Relaxed structures: InGaAl4As6

Biaxial strain was applied to InGaAl4As6 in the (001) plane. Positive strain is tensile. Indices refer to the conventional cell of the ordered crystal (C222). On the tetragonal axes of the simpler crystal in which In and Ga aren't told apart, (001) is of the type {110}. The atoms and the rest of the lattice relaxed, so that the only stress is the imposed one.

InGaAl4As6 (C222), relaxed in r2SCAN (VASP):
{"group": "C222", "cell": {"a": 5.75, "b": 17.19, "c": 5.751}, "sites": [["Al", "4g", 0, 0.3324, 0], ["Al", "4h", 0, 0.1693, 0.5], ["As", "4k", 0.25, 0.25, 0.2454], ["As", "8l", 0.2392, 0.4121, 0.7378], ["Ga", "2c", 0, 0.5, 0.5], ["In", "2a", 0, 0, 0]]}

InGaAl4As6 (C222), relaxed in r2SCAN+D4 (VASP):
{"group": "C222", "cell": {"a": 5.731, "b": 17.133, "c": 5.731}, "sites": [["Al", "4g", 0, 0.3325, 0], ["Al", "4h", 0, 0.1693, 0.5], ["As", "4k", 0.25, 0.25, 0.2453], ["As", "8l", 0.2392, 0.4121, 0.7377], ["Ga", "2c", 0, 0.5, 0.5], ["In", "2a", 0, 0, 0]]}

InGaAl4As6 (C222), -1.2% biaxial strain in the (001) plane, relaxed in r2SCAN (VASP):
{"group": "C222", "cell": {"a": 5.681, "b": 16.985, "c": 5.816}, "sites": [["Al", "4g", 0, 0.3325, 0], ["Al", "4h", 0, 0.1694, 0.5], ["As", "4k", 0.25, 0.25, 0.2452], ["As", "8l", 0.2391, 0.412, 0.7376], ["Ga", "2c", 0, 0.5, 0.5], ["In", "2a", 0, 0, 0]]}

InGaAl4As6 (C222), -1.2% biaxial strain in the (001) plane, relaxed in PBEsol (GPAW):
{"group": "C222", "cell": {"a": 5.687, "b": 16.984, "c": 5.825}, "sites": [["Al", "4g", 0, 0.1695, 0], ["Al", "4h", 0, 0.3326, 0.5], ["As", "4k", 0.25, 0.25, 0.7453], ["As", "8l", 0.2403, 0.4122, 0.2386], ["Ga", "2b", 0, 0.5, 0], ["In", "2d", 0, 0, 0.5]]}

InGaAl4As6 (C222), +1.2% biaxial strain in the (001) plane, relaxed in r2SCAN (VASP):
{"group": "C222", "cell": {"a": 5.819, "b": 17.398, "c": 5.684}, "sites": [["Al", "4g", 0, 0.3323, 0], ["Al", "4h", 0, 0.1691, 0.5], ["As", "4k", 0.25, 0.25, 0.2456], ["As", "8l", 0.2392, 0.4122, 0.7378], ["Ga", "2c", 0, 0.5, 0.5], ["In", "2a", 0, 0, 0]]}

InGaAl4As6 (C222), +1.2% biaxial strain in the (001) plane, relaxed in PBEsol (GPAW):
{"group": "C222", "cell": {"a": 5.825, "b": 17.397, "c": 5.685}, "sites": [["Al", "4g", 0, 0.3324, 0], ["Al", "4h", 0, 0.1691, 0.5], ["As", "4k", 0.25, 0.25, 0.2457], ["As", "8l", 0.2403, 0.4124, 0.7387], ["Ga", "2c", 0, 0.5, 0.5], ["In", "2a", 0, 0, 0]]}

InGaAl4As6 (C222), +2.4% biaxial strain in the (001) plane, relaxed in r2SCAN (VASP):
{"group": "C222", "cell": {"a": 5.888, "b": 17.604, "c": 5.615}, "sites": [["Al", "4g", 0, 0.3323, 0], ["Al", "4h", 0, 0.169, 0.5], ["As", "4k", 0.25, 0.25, 0.2457], ["As", "8l", 0.2393, 0.4123, 0.7379], ["Ga", "2c", 0, 0.5, 0.5], ["In", "2a", 0, 0, 0]]}

InGaAl4As6 (C222), +2.4% biaxial strain in the (001) plane, relaxed in PBEsol (GPAW):
{"group": "C222", "cell": {"a": 5.894, "b": 17.603, "c": 5.612}, "sites": [["Al", "4g", 0, 0.3324, 0], ["Al", "4h", 0, 0.169, 0.5], ["As", "4k", 0.25, 0.25, 0.2459], ["As", "8l", 0.2404, 0.4125, 0.7387], ["Ga", "2c", 0, 0.5, 0.5], ["In", "2a", 0, 0, 0]]}

InGaAl4As6 (C222), +2.4% biaxial strain in the (001) plane, relaxed in r2SCAN+D4 (VASP):
{"group": "C222", "cell": {"a": 5.873, "b": 17.537, "c": 5.592}, "sites": [["Al", "4g", 0, 0.3323, 0], ["Al", "4h", 0, 0.169, 0.5], ["As", "4k", 0.25, 0.25, 0.2456], ["As", "8l", 0.2393, 0.4122, 0.7378], ["Ga", "2c", 0, 0.5, 0.5], ["In", "2a", 0, 0, 0]]}

InGaAl4As6 (C222), +2.4% biaxial strain in the (001) plane, other dimensions held, relaxed in r2SCAN (VASP):
{"group": "C222", "cell": {"a": 5.888, "b": 17.604, "c": 5.751}, "sites": [["Al", "4g", 0, 0.3322, 0], ["Al", "4h", 0, 0.169, 0.5], ["As", "4k", 0.25, 0.25, 0.2458], ["As", "8l", 0.2394, 0.4122, 0.7383], ["Ga", "2c", 0, 0.5, 0.5], ["In", "2a", 0, 0, 0]]}

InGaAl4As6 (C222), +2.4% biaxial strain in the (001) plane, other dimensions held, relaxed in PBEsol (GPAW):
{"group": "C222", "cell": {"a": 5.894, "b": 17.603, "c": 5.756}, "sites": [["Al", "4g", 0, 0.3323, 0], ["Al", "4h", 0, 0.169, 0.5], ["As", "4k", 0.25, 0.25, 0.246], ["As", "8l", 0.2404, 0.4125, 0.7391], ["Ga", "2c", 0, 0.5, 0.5], ["In", "2a", 0, 0, 0]]}
